VNbCN (P4/nmm)

VNbCN was modelled from VTiCN (P4/nmm; itself made from TiN by substitution) by replacing Ti by Nb.

Method
Our DFT code relaxed the cell in PBEsol, with our DFT code's soft PAW datasets, plane waves to 420 eV, Gaussian smearing of 0.1 eV. That geometry also served for the hybrid HSE06 (our DFT code) and the hybrid HISS+SOC (our DFT code). A copy was also relaxed with the machine-learned potential MACE-MPA-0.

Computing times, on virtual CPUs of a shared AMD EPYC server
Method | k-points | One run
PBEsol (our DFT code) | 14×14×5 | 41 s on 1 CPU
r2SCAN (our DFT code) | 14×14×5 | 54 s on 1 CPU
HSE06 (our DFT code) | 11×11×4 | 50 s on 4 CPUs
HISS+SOC (our DFT code) | 11×11×4 | 2.2 min on 16 CPUs
MACE-MPA-0 | n/a | under 1 s on 1 CPU
PBEsol+DMFT (w2dynamics) | 16×16×6 | not given
One run is the wall time to compute the 8-atom cell from scratch, at fixed geometry with those k-points, plus any analysis of its bands, orbitals and charges, which differs between methods. DMFT's k-points and times are for primitive cells, which can have fewer atoms, and one run covers its bands and all the iterations of its loop.

The formation energy's elemental references include diamond-cubic C. HSE06 tends to make a metal's bands too wide and its moments too large, so a GGA is often nearer to measurement. HISS+SOC tends to make a metal's bands too wide and its moments too large, so a GGA is often nearer to measurement. HISS is a doubly range-separated hybrid on PBE, with exact exchange only at middle range. The density of states is a broadened average over interpolated bands, and can be 20% or more from the value at the Fermi level itself.

Properties
Property | Method and value
Formation energy (eV/atom) | PBEsol gives −0.837, MACE-MPA-0 gives −0.707
Volume per atom (Å³) | PBEsol gives 9.77, MACE-MPA-0 gives 10.48
Bulk modulus (GPa) | PBEsol gives 307, MACE-MPA-0 gives 242
Density of states at E_F (states/eV per atom) | PBEsol gives 0.55, HSE06 gives 0.43, HISS+SOC gives 0.42
Shear modulus (GPa) | PBEsol gives 185, MACE-MPA-0 gives 106
Debye temperature from elasticity (K) | PBEsol gives 783, MACE-MPA-0 gives 604
Highest phonon at Γ (cm⁻¹) | PBEsol gives 723, MACE-MPA-0 gives 667

It has no band gap in PBEsol, and the states at the Fermi level are mainly V d and Nb d. It has none in HSE06 or HISS+SOC either. Dynamical mean-field theory (PBEsol+DMFT in w2dynamics; U = 3.1 eV and J = 0.48 eV on Nb d; U = 5.8 eV and J = 0.64 eV on V d; a static U of 6 eV on N p) describes the paramagnet at 600 K. Such results depend on U and J, and some true Mott insulators stay metals. The paramagnet is a Fermi liquid. It has a mass enhancement of 1.2 and no large unscreened d moment.

Stability
At 0 K, PBEsol finds an imaginary vibration in a supercell of 256 atoms, which may only come from too few k-points, though PBEsol in the program VASP finds no imaginary vibration at the zone centre.

Structure
The crystal is tetragonal (P4/nmm). Its primitive cell in POSCAR format:
VNbCN
1.0
3.0166 0 0
0 3.0166 0
0 0 8.5899
C N Nb V
2 2 2 2
Direct
0 0.5 0.3833
0.5 0 0.6167
0.5 0 0.1334
0 0.5 0.8666
0.5 0 0.8624
0 0.5 0.1376
0.5 0 0.3851
0 0.5 0.6149